Computed properties of K2FCl (Pma2)

This crystal was built from Tl2FCl (Pma2; itself made from TlF by substitution) by replacing Tl by Rb, then replacing Rb by K.

We optimised the atoms and lattice with plane-wave PBE in GPAW, keeping the symmetry. We then ran the hybrid HSE06@PBE (GPAW) and r2SCAN (VASP) on the result. For comparison we relaxed it with the machine-learned potential PET-MAD-S 1.6.

Computing times, on virtual CPUs of a shared server
Method | k-points | One run
PBE (GPAW) | 4×4×4 | 3 min on 4 CPUs
r2SCAN (VASP) | 4×4×4 | not given
HSE06@PBE (GPAW) | 3×3×2 | 3 min on 2 CPUs
PET-MAD-S 1.6 | n/a | under 1 s on 1 CPU
One run is the wall time to compute the 8-atom cell from scratch, at fixed geometry with those k-points, plus any analysis of its bands, orbitals and charges, which differs between methods.

A machine-learned potential finds that this structure, once disturbed, distorts and gains at least 8 meV per atom.

Property | Method and value
Band gap (eV) | PBE gives 5.03, HSE06@PBE gives 6.54, r2SCAN gives 5.68
Formation energy (eV/atom) | PBE gives −2.268, PET-MAD-S 1.6 gives −2.506
Volume per atom (Å³) | PBE gives 28.18, PET-MAD-S 1.6 gives 26.79
Harmonic-mean electron mass (m_e) | PBE gives 0.529

In PBE the gap is direct; the valence edge is mainly F p.

At 0 K, PET-MAD-S 1.6 finds it unstable, with imaginary vibration at the zone centre (down to 47i cm⁻¹).

data_K2FCl
_symmetry_space_group_name_H-M 'Pma2'
_symmetry_Int_Tables_number 28
_cell_length_a 5.972
_cell_length_b 6.112
_cell_length_c 6.177
_cell_angle_alpha 90
_cell_angle_beta 90
_cell_angle_gamma 90
loop_
_atom_site_label
_atom_site_fract_x
_atom_site_fract_y
_atom_site_fract_z
F1 0.25 0.2864 0.7855
Cl1 0.75 0.2462 0.2572
K1 0.25 0.7174 0.7517
K2 0.25 0.252 0.2056